Relaxed structures: Sr3GaO

In Sr3GaO, a fraction x of the Ga atoms was replaced by Al. Every composition used one cell of 10 atoms with 2 of these sites, and the atoms and the lattice relaxed.

Sr3GaO (Pm-3m), relaxed in PBEsol (our DFT code):
{"group": "Pm-3m", "cell": {"a": 5.068}, "sites": [["Ga", "1a", 0, 0, 0], ["O", "1b", 0.5, 0.5, 0.5], ["Sr", "3c", 0, 0.5, 0.5]]}

Sr3GaO (Pm-3m), relaxed in BLYP (VASP):
{"group": "Pm-3m", "cell": {"a": 5.22}, "sites": [["Ga", "1a", 0, 0, 0], ["O", "1b", 0.5, 0.5, 0.5], ["Sr", "3c", 0, 0.5, 0.5]]}

Sr3GaO (Pm-3m), relaxed in r2SCAN+D4 (our DFT code):
{"group": "Pm-3m", "cell": {"a": 5.105}, "sites": [["Ga", "1a", 0, 0, 0], ["O", "1b", 0.5, 0.5, 0.5], ["Sr", "3c", 0, 0.5, 0.5]]}

Sr3GaO (Pm-3m), relaxed in OFR2 (VASP):
{"group": "Pm-3m", "cell": {"a": 5.084}, "sites": [["Ga", "1a", 0, 0, 0], ["O", "1b", 0.5, 0.5, 0.5], ["Sr", "3c", 0, 0.5, 0.5]]}

Sr3GaO (Pm-3m), relaxed in HSE06 (our DFT code):
{"group": "Pm-3m", "cell": {"a": 5.133}, "sites": [["Ga", "1a", 0, 0, 0], ["O", "1b", 0.5, 0.5, 0.5], ["Sr", "3c", 0, 0.5, 0.5]]}

Sr3GaO (Pm-3m), relaxed in HSE12 (our DFT code):
{"group": "Pm-3m", "cell": {"a": 5.127}, "sites": [["Ga", "1a", 0, 0, 0], ["O", "1b", 0.5, 0.5, 0.5], ["Sr", "3c", 0, 0.5, 0.5]]}

Sr6AlGaO2 (Fm-3m), relaxed in PBEsol (our DFT code):
{"group": "Fm-3m", "cell": {"a": 10.18}, "sites": [["Al", "4a", 0, 0, 0], ["Ga", "4b", 0, 0, 0.5], ["O", "8c", 0.25, 0.25, 0.25], ["Sr", "24d", 0, 0.25, 0.25]]}

Sr6AlGaO2 (Fm-3m), relaxed in BLYP (VASP):
{"group": "Fm-3m", "cell": {"a": 10.473}, "sites": [["Al", "4a", 0, 0, 0], ["Ga", "4b", 0, 0, 0.5], ["O", "8c", 0.25, 0.25, 0.25], ["Sr", "24d", 0, 0.25, 0.25]]}

Sr6AlGaO2 (Fm-3m), relaxed in r2SCAN+D4 (our DFT code):
{"group": "Fm-3m", "cell": {"a": 10.261}, "sites": [["Al", "4a", 0, 0, 0], ["Ga", "4b", 0, 0, 0.5], ["O", "8c", 0.25, 0.25, 0.25], ["Sr", "24d", 0, 0.25, 0.25]]}

Sr6AlGaO2 (Fm-3m), relaxed in OFR2 (VASP):
{"group": "Fm-3m", "cell": {"a": 10.222}, "sites": [["Al", "4a", 0, 0, 0], ["Ga", "4b", 0, 0, 0.5], ["O", "8c", 0.25, 0.25, 0.25], ["Sr", "24d", 0, 0.25, 0.25]]}

Sr6AlGaO2 (Fm-3m), relaxed in HSE06 (our DFT code):
{"group": "Fm-3m", "cell": {"a": 10.304}, "sites": [["Al", "4a", 0, 0, 0], ["Ga", "4b", 0, 0, 0.5], ["O", "8c", 0.25, 0.25, 0.25], ["Sr", "24d", 0, 0.25, 0.25]]}

Sr6AlGaO2 (Fm-3m), relaxed in HSE12 (our DFT code):
{"group": "Fm-3m", "cell": {"a": 10.291}, "sites": [["Al", "4a", 0, 0, 0], ["Ga", "4b", 0, 0, 0.5], ["O", "8c", 0.25, 0.25, 0.25], ["Sr", "24d", 0, 0.25, 0.25]]}

Sr3AlO (Pm-3m), relaxed in BLYP (VASP):
{"group": "Pm-3m", "cell": {"a": 5.252}, "sites": [["Al", "1a", 0, 0, 0], ["O", "1b", 0.5, 0.5, 0.5], ["Sr", "3c", 0, 0.5, 0.5]]}

Sr3AlO (Pm-3m), relaxed in OFR2 (VASP):
{"group": "Pm-3m", "cell": {"a": 5.137}, "sites": [["Al", "1a", 0, 0, 0], ["O", "1b", 0.5, 0.5, 0.5], ["Sr", "3c", 0, 0.5, 0.5]]}

Sr3AlO (Pm-3m), relaxed in HSE06 (our DFT code):
{"group": "Pm-3m", "cell": {"a": 5.17}, "sites": [["Al", "1a", 0, 0, 0], ["O", "1b", 0.5, 0.5, 0.5], ["Sr", "3c", 0, 0.5, 0.5]]}

Sr3AlO (Pm-3m), relaxed in HSE12 (our DFT code):
{"group": "Pm-3m", "cell": {"a": 5.163}, "sites": [["Al", "1a", 0, 0, 0], ["O", "1b", 0.5, 0.5, 0.5], ["Sr", "3c", 0, 0.5, 0.5]]}
